Relaxed structures: Ga2Al2P3As

One point defect at a time was put into Ga2Al2P3As: Al vacancy (next to 2 As and 2 P); As vacancy. The perfect cell has 32 atoms. Its lattice was held, and the atoms relaxed.

A neutral Al vacancy (next to 2 As and 2 P) in Ga2Al2P3As (Pm), 32-atom cell, relaxed in r2SCAN:
31
Lattice="4.504 0 6.3714 2.2547 -7.8023 -6.3733 2.2547 7.8023 -6.3733" pbc="T T T"
As 4.51 0.027 -10.377
P 3.394 -1.951 -7.153
P 6.783 -0.004 -7.194
P 3.387 -5.83 -7.139
P 3.387 1.929 -7.139
Al 2.293 3.925 -6.457
Ga 5.659 -1.951 -6.385
Ga 5.655 1.949 -6.388
Al 2.247 -3.874 -6.347
Al 2.247 -0.028 -6.347
P 5.613 -5.842 -3.995
P 5.632 -1.951 -3.99
P 5.613 1.941 -3.995
As 2.255 3.874 -4.004
As 2.141 -3.695 -3.891
As 2.141 -0.206 -3.891
Ga 4.481 -3.881 -3.184
Ga 4.481 -0.02 -3.184
Ga 4.574 3.934 -3.207
Al 7.843 -1.951 -3.146
Al 7.827 2.009 -3.139
P 4.527 -3.905 -0.808
P 1.197 -1.951 -0.831
P 4.527 0.004 -0.808
P 4.529 3.905 -0.821
Al 0.038 -0.023 -0.083
Ga 3.409 -1.951 -0.034
Ga 3.4 1.952 -0.015
P 3.426 -1.951 2.333
Ga 2.319 -0.033 3.167
Al 5.572 1.892 3.235

A neutral Al vacancy (next to 2 As and 2 P) in Ga2Al2P3As (Pm), 32-atom cell, relaxed in PBEsol:
31
Lattice="4.4973 0 6.3603 2.2465 -7.7889 -6.3588 2.2465 7.7889 -6.3588" pbc="T T T"
As 4.514 0.019 -10.375
P 6.765 -0.004 -7.181
P 3.377 -5.812 -7.117
P 3.384 -1.947 -7.122
P 3.377 1.918 -7.117
Al 2.297 3.937 -6.476
Ga 5.649 -1.947 -6.367
Ga 5.641 1.943 -6.369
Al 2.228 -3.862 -6.307
Al 2.228 -0.032 -6.307
P 5.592 -5.825 -3.981
P 5.609 -1.947 -3.975
P 5.592 1.931 -3.981
As 2.267 3.875 -4.016
As 2.083 -3.604 -3.832
As 2.083 -0.29 -3.832
Ga 4.45 -3.871 -3.171
Ga 4.45 -0.023 -3.171
Ga 4.582 3.944 -3.204
Al 7.821 -1.947 -3.131
Al 7.813 2.002 -3.133
P 1.21 -1.947 -0.962
P 4.508 -3.893 -0.795
P 4.508 -0.001 -0.795
P 4.518 3.899 -0.822
Al 0.05 -0.043 -0.118
Ga 3.375 -1.947 -0.011
Ga 3.395 1.951 -0.01
P 3.511 -1.947 2.358
Ga 2.336 -0.05 3.155
Al 5.566 1.892 3.226

A neutral As vacancy in Ga2Al2P3As (Pm), 32-atom cell, spin-polarized, relaxed in r2SCAN:
31
Lattice="4.504 0 6.3714 2.2547 -7.8023 -6.3733 2.2547 7.8023 -6.3733" pbc="T T T"
Al 3.415 -1.546 -9.595
Al 3.415 1.546 -9.595
Ga 6.71 0 -9.541
P 3.4 -1.915 -7.208
P 3.4 1.915 -7.208
P 3.388 -5.843 -7.135
P 6.735 0 -7.143
P 3.388 5.843 -7.135
Ga 5.623 -1.959 -6.352
Al 2.268 0 -6.39
Ga 5.623 1.959 -6.352
P 5.619 -5.857 -3.971
As 2.227 -4.066 -3.969
P 5.658 -1.924 -3.974
As 2.214 0 -3.96
P 5.658 1.924 -3.974
As 2.227 4.066 -3.969
P 5.619 5.857 -3.971
Ga 4.543 -3.894 -3.179
Ga 4.516 0 -3.188
Ga 4.543 3.894 -3.179
P 4.508 -3.9 -0.796
P 4.518 0 -0.8
P 4.508 3.9 -0.796
Al 6.764 -3.874 -0.042
Ga 3.405 -1.945 0.013
Ga 3.405 1.945 0.013
Al 6.764 3.874 -0.042
Al 5.587 -2.017 3.225
Al 5.587 2.017 3.225
Al 4.477 0 6.231

A neutral As vacancy in Ga2Al2P3As (Pm), 32-atom cell, spin-polarized, relaxed in PBEsol:
31
Lattice="4.4973 0 6.3603 2.2465 -7.7889 -6.3588 2.2465 7.7889 -6.3588" pbc="T T T"
Al 3.482 -1.621 -9.65
Al 3.482 1.621 -9.65
Ga 6.573 0 -9.512
P 3.407 -1.902 -7.248
P 3.407 1.902 -7.248
P 3.346 -5.866 -7.075
P 6.723 0 -7.127
P 3.346 5.866 -7.075
Ga 5.612 -1.943 -6.348
Al 8.913 0 -6.26
Ga 5.612 1.943 -6.348
P 5.567 -5.869 -3.954
As 2.241 -3.972 -3.975
P 5.682 -1.914 -3.97
As 2.23 0 -3.968
P 5.682 1.914 -3.97
As 2.241 3.972 -3.975
P 5.567 5.869 -3.954
Ga 4.557 -3.872 -3.166
Ga 4.532 0 -3.172
Ga 4.557 3.872 -3.166
P 4.492 -3.887 -0.79
P 4.495 0 -0.793
P 4.492 3.887 -0.79
Al 6.757 -3.85 -0.069
Al 6.757 3.85 -0.069
Ga 3.377 -1.943 0.019
Al 6.757 0 -0.048
Ga 3.377 1.943 0.019
Al 5.538 -1.962 3.257
Al 5.538 1.962 3.257
